Relaxed structures: CaCdPH

In CaCdPH, every Cd atom was replaced by Mn, Zn or Hg. Each began in the structure of CaCdPH, and the atoms and the lattice relaxed within its symmetry.

CaCdPH (P63mc), relaxed in PBEsol (GPAW):
{"group": "P6_3mc", "cell": {"a": 4.198, "c": 9.604}, "sites": [["Ca", "2b", "1/3", "2/3", 0.0011], ["Cd", "2a", 0, 0, 0.2464], ["H", "2a", 0, 0, 0.0544], ["P", "2b", "1/3", "2/3", 0.329]]}

CaMnPH (P63mc), spin-polarized, not the ground state, relaxed in r2SCAN (VASP) (doubtful):
{"group": "P6_3mc", "cell": {"a": 4.111, "c": 9.801}, "sites": [["Ca", "2b", "1/3", "2/3", 0.0001], ["H", "2a", 0, 0, 0.0655], ["Mn", "2a", 0, 0, 0.2493], ["P", "2b", "1/3", "2/3", 0.3161]]}

CaHgPH (P63mc), relaxed in r2SCAN (VASP):
{"group": "P6_3mc", "cell": {"a": 4.244, "c": 9.708}, "sites": [["Ca", "2b", "1/3", "2/3", 0.0014], ["H", "2a", 0, 0, 0.0559], ["Hg", "2a", 0, 0, 0.2435], ["P", "2b", "1/3", "2/3", 0.3302]]}

CaMnPH (P63mc), held on the lattice of CaCdPH, spin-polarized, relaxed in PBEsol (GPAW):
{"group": "P6_3mc", "cell": {"a": 4.198, "c": 9.603}, "sites": [["Ca", "2b", "1/3", "2/3", 0.0001], ["H", "2a", 0, 0, 0.0668], ["Mn", "2a", 0, 0, 0.2526], ["P", "2b", "1/3", "2/3", 0.3115]]}

CaMnPH (P63mc), held on the lattice of CaCdPH, spin-polarized, relaxed in r2SCAN (VASP):
{"group": "P6_3mc", "cell": {"a": 4.243, "c": 9.794}, "sites": [["Ca", "2b", "1/3", "2/3", 0.9991], ["H", "2a", 0, 0, 0.066], ["Mn", "2a", 0, 0, 0.2514], ["P", "2b", "1/3", "2/3", 0.3144]]}
